Cr6IrPd (P-6m2)

This crystal was modelled from Mn6IrPt (P-6m2; itself made from Mn3Pt by substitution) by replacing Pt by Pd, then replacing Mn by Cr.

Quantum ESPRESSO relaxed the cell in PBE, with GBRV 1.5 ultrasoft PBE pseudopotentials, cutoffs of 45 Ry for the orbitals and 360 Ry for the density, and Gaussian smearing of 0.1 eV. A copy was also relaxed with the machine-learned potential SevenNet-l3i5 and PBEsol (VASP).

Computing times, on virtual CPUs of a shared server
Method | k-points | One run
PBE (Quantum ESPRESSO) | 8×8×9 | 84 s on 8 CPUs
PBEsol (VASP) | 8×8×9 | not given
r2SCAN (VASP) | 8×8×9 | not given
SevenNet-l3i5 | n/a | under 1 s on 1 CPU
One run is the wall time to compute the 8-atom cell from scratch, at fixed geometry with those k-points, plus any analysis of its bands, orbitals and charges, which differs between methods.

A machine-learned potential finds that this structure, once disturbed, distorts and gains at least 26 meV per atom. The density of states is a broadened average over interpolated bands, and can be 20% or more from the value at the Fermi level itself. The properties listed below are for a state with no moment on Cr.

Property | Method and value
Formation energy (eV/atom) | PBE gives 0.155, SevenNet-l3i5 gives 0.019, PBEsol gives 0.146
Volume per atom (Å³) | PBE gives 12.61, SevenNet-l3i5 gives 12.64, PBEsol gives 12.09
Density of states at E_F (states/eV per atom) | PBE gives 1.44, PBEsol gives 1.39

It has no band gap in PBE, and the states at the Fermi level are mainly Cr d.

At 0 K, SevenNet-l3i5 finds a vibration that is very soft or unstable. In PBE it is unstable against its elements.

The crystal is hexagonal (P-6m2). Its primitive cell in extended XYZ format, in Å:
8
Lattice="0 4.6005 2.6561 0 -4.6005 2.6561 4.1287 0 0" pbc="T T T"
Cr 0 0.824 3.885
Cr 0 0.824 1.428
Cr 0 2.952 2.656
Cr 2.064 2.243 1.427
Cr 2.064 2.243 3.886
Cr 2.064 0.114 2.656
Ir 2.064 0 0
Pd 0 -1.533 2.656